Relaxed structures: PdZrAs2

The outermost plane of Pd on both faces of a (100) film of PdZrAs2 was replaced by Ni, Zn or Pt. The film has 16 atoms in its cell. They relaxed, at the in-plane lattice that an earlier step gave it.

A (100) film of PdZrAs2, about 8 Å thick (on the ordered crystal's own axes), relaxed in PBEsol:
16
Lattice="3.8632 0 0 0 9.1863 0 0 0 18.7948" pbc="T T F"
As 0 1.523 6.299
As 1.932 4.696 6.429
Pd 1.932 0.006 6.52
Zr 0 6.678 6.875
Zr 1.932 2.495 8.294
Pd 0 0.126 8.423
As 0 4.565 8.448
As 1.932 7.5 8.492
As 0 1.686 10.303
As 1.932 4.621 10.347
Pd 1.932 9.06 10.372
Zr 0 6.692 10.501
Zr 1.932 2.509 11.92
Pd 0 9.18 12.275
As 0 4.491 12.366
As 1.932 7.664 12.496

A (100) film of PdZrAs2, about 8 Å thick (on the ordered crystal's own axes), relaxed in r2SCAN:
16
Lattice="3.8632 0 0 0 9.1863 0 0 0 18.7948" pbc="T T F"
As 0 1.519 6.25
As 1.932 4.688 6.321
Pd 1.932 0.004 6.478
Zr 0 6.611 6.836
Zr 1.932 2.518 8.233
Pd 0 0.171 8.422
As 1.932 7.53 8.433
As 0 4.558 8.463
As 1.932 4.628 10.332
As 0 1.656 10.362
Pd 1.932 9.015 10.373
Zr 0 6.668 10.562
Zr 1.932 2.575 11.959
Pd 0 9.182 12.317
As 0 4.499 12.474
As 1.932 7.667 12.544

A (100) film of PdZrAs2, about 8 Å thick (on the ordered crystal's own axes), with Zn for the outermost Pd, relaxed in PBEsol:
16
Lattice="3.8632 0 0 0 9.1863 0 0 0 19.198" pbc="T T F"
As 0 1.57 6.54
As 1.932 4.791 6.668
Zn 1.932 9.136 6.66
Zr 0 6.775 7.075
Zr 1.932 2.502 8.471
Pd 0 0.058 8.578
As 0 4.601 8.633
As 1.932 7.454 8.809
As 0 1.732 10.389
As 1.932 4.586 10.565
Pd 1.932 9.128 10.62
Zr 0 6.684 10.727
Zr 1.932 2.411 12.123
Zn 0 0.05 12.538
As 0 4.396 12.53
As 1.932 7.617 12.658

A (100) film of PdZrAs2, about 8 Å thick (on the ordered crystal's own axes), with Zn for the outermost Pd, relaxed in r2SCAN:
16
Lattice="3.8632 0 0 0 9.1863 0 0 0 19.198" pbc="T T F"
As 0 1.544 6.488
As 1.932 4.797 6.608
Zn 1.932 9.13 6.591
Zr 0 6.781 7.045
Zr 1.932 2.508 8.433
Pd 0 0.064 8.557
As 0 4.605 8.618
As 1.932 7.472 8.805
As 0 1.715 10.393
As 1.932 4.581 10.58
Pd 1.932 9.122 10.641
Zr 0 6.678 10.765
Zr 1.932 2.406 12.153
Zn 0 0.056 12.607
As 0 4.39 12.59
As 1.932 7.642 12.71

A (100) film of PdZrAs2, about 8 Å thick (on the ordered crystal's own axes), with Pt for the outermost Pd, relaxed in PBEsol:
16
Lattice="3.8632 0 0 0 9.1863 0 0 0 19.198" pbc="T T F"
As 0 1.337 6.283
As 1.932 4.7 6.651
Pt 1.932 9.149 6.777
Zr 0 6.738 7.069
Zr 1.932 2.477 8.525
Pd 0 0.15 8.638
As 0 4.57 8.623
As 1.932 7.442 8.738
As 0 1.744 10.46
As 1.932 4.616 10.575
Pd 1.932 9.037 10.56
Zr 0 6.709 10.673
Zr 1.932 2.449 12.129
Pt 0 0.037 12.421
As 0 4.486 12.547
As 1.932 7.849 12.915
